Relaxed structures: Bi2Pd

Films of Bi2Pd were cut with (001) or (110) faces. Each has the bulk's composition, and bare surfaces. The in-plane lattice was held at the bulk's, and all atoms relaxed.

Bi2Pd (C2/m), relaxed in PBEsol (SIESTA):
{"group": "C2/m", "cell": {"a": 12.718, "b": 4.26, "c": 5.691, "beta": 102.76}, "sites": [["Bi", "4i", 0.0711, 0.5, 0.7907], ["Bi", "4i", 0.1565, 0, 0.3186], ["Pd", "4i", 0.224, 0, 0.8359]]}

The (001) surface of Bi2Pd (C2/m), 11.2 Å film, relaxed in PBE (VASP):
12
Lattice="4.3399 0 0 -2.1699 6.4638 0 0 0 22.1346" pbc="T T F"
Bi 2.17 3.17 6.621
Bi 0 6.303 6.858
Pd 0 1.526 7.425
Pd 2.17 1.843 9.211
Bi 0 3.824 9.178
Bi 0 0.223 10.102
Bi 2.17 2.265 12.033
Pd 0 0.645 12.923
Bi 0 5.128 12.957
Pd 2.17 0.963 14.71
Bi 0 2.649 15.277
Bi 2.17 5.783 15.514

The (001) surface of Bi2Pd (C2/m), 11.2 Å film, relaxed in PBEsol (SIESTA):
12
Lattice="4.26 0 0 -2.13 6.3592 0 0 0 22.1346" pbc="T T F"
Bi 2.13 3.253 6.676
Bi 0 6.188 6.972
Pd 0 1.581 7.488
Pd 2.13 1.891 9.235
Bi 0 3.849 9.308
Bi 0 0.212 10.083
Bi 2.13 2.237 12.051
Bi 0 4.959 12.827
Pd 0 0.558 12.899
Pd 2.13 0.867 14.647
Bi 0 2.619 15.162
Bi 2.13 5.555 15.458

The (110) surface of Bi2Pd (C2/m), 8.2 Å film, relaxed in PBE (VASP):
12
Lattice="5.7591 0.0009 0 -1.4802 6.6557 0 0 0 20.5917" pbc="T T F"
Bi 0.166 6.052 6.743
Bi 1.394 3.332 7.532
Pd 4.125 4.041 7.538
Bi 2.93 6.344 8.514
Pd 0.408 5.256 9.459
Bi 4.378 3.043 10.077
Bi 1.381 1.211 10.515
Pd 3.871 5.654 11.133
Bi 1.349 4.566 12.077
Pd 1.635 0.213 13.054
Bi 4.366 0.922 13.06
Bi 4.114 4.858 13.849

The (110) surface of Bi2Pd (C2/m), 8.2 Å film, relaxed in PBEsol (SIESTA):
12
Lattice="5.6915 0.0254 0 -1.4345 6.5512 0 0 0 20.5917" pbc="T T F"
Bi 0.14 6.121 6.887
Bi 1.467 3.269 7.58
Pd 4.189 3.995 7.66
Bi 2.909 6.33 8.493
Pd 0.451 5.125 9.528
Bi 4.295 2.971 10.198
Bi 1.415 1.245 10.394
Pd 3.824 5.642 11.064
Bi 1.367 4.437 12.099
Pd 1.521 0.221 12.932
Bi 4.243 0.947 13.012
Bi 4.136 4.646 13.705
